Relaxed structures: PtTe2

The amount of In in a sheet of PtTe2 was varied, by putting it in place of one Pt atom in cells of 36, 21 and 12 atoms. In each cell the atoms and the in-plane lattice relaxed.

In substituting for Pt in a sheet of PtTe2, 8.33% In, relaxed in PBE (GPAW):
36
Lattice="0 13.8721 0 -12.0136 -6.936 0 0 0 15.8925" pbc="T T F"
Te -2.2 -1.27 6.411
Te 0 2.54 6.411
Te -9.814 5.666 6.411
Te -6.014 -1.158 6.538
Te -10.009 -1.149 6.538
Te -8.004 2.306 6.538
Te -5.999 5.778 6.538
Te -2.005 5.788 6.538
Te -4.01 9.242 6.538
Te -8.01 -4.625 6.555
Te -4.003 2.311 6.555
Te 0 9.25 6.555
Pt -6.007 -3.468 7.946
Pt -9.998 -3.445 7.946
Pt -8.009 0 7.946
Pt -4.031 0 7.946
In 0 0 7.946
Pt -9.998 3.445 7.946
Pt -6.007 3.468 7.946
Pt -2.016 3.491 7.946
Pt -7.982 6.936 7.946
Pt -4.005 6.936 7.946
Pt 0 6.936 7.946
Pt -2.016 10.381 7.946
Te -4.003 -2.311 9.337
Te -8.01 4.625 9.337
Te 0 4.622 9.337
Te -8.004 -2.306 9.355
Te -10.009 1.149 9.355
Te -6.014 1.158 9.355
Te -4.01 4.63 9.355
Te -5.999 8.094 9.355
Te -2.005 8.085 9.355
Te -9.814 -5.666 9.481
Te -2.2 1.27 9.481
Te 0 11.332 9.481

In substituting for Pt in a sheet of PtTe2, 14.3% In, spin-polarized, relaxed in PBE (GPAW):
21
Lattice="-9.9886 3.4601 0 1.9977 -10.3804 0 0 0 15.8925" pbc="T T F"
Te -7.993 -4.384 6.398
Te -2.196 -1.27 6.398
Te -7.791 2.194 6.398
Te -1.991 -8.064 6.536
Te -3.991 -4.624 6.536
Te -0.012 -4.612 6.536
Te -5.993 -1.153 6.515
Pt -5.98 -3.442 7.937
Pt -7.982 -0.02 7.937
Pt -4.018 0.002 7.937
In 0 0 7.946
Pt -3.973 -6.922 7.956
Pt -0.009 -6.9 7.956
Pt -2.011 -3.478 7.956
Te -1.998 -5.767 9.378
Te -7.979 -2.308 9.356
Te -4 -2.296 9.356
Te -6 1.144 9.356
Te -0.2 -9.114 9.494
Te -5.795 -5.651 9.494
Te 0.002 -2.536 9.494

In substituting for Pt in a sheet of PtTe2, 25% In, relaxed in PBE (GPAW):
12
Lattice="8.0904 0 0 -4.0452 7.0065 0 0 0 15.8925" pbc="T T F"
Te 0 2.53 6.439
Te -1.854 5.741 6.439
Te 1.854 5.741 6.439
Te 4.045 2.335 6.566
In 0 0 7.946
Pt 4.045 0 7.946
Pt -2.023 3.503 7.946
Pt 2.023 3.503 7.946
Te 0 4.671 9.327
Te 2.191 1.265 9.454
Te 5.899 1.265 9.454
Te 4.045 4.476 9.454
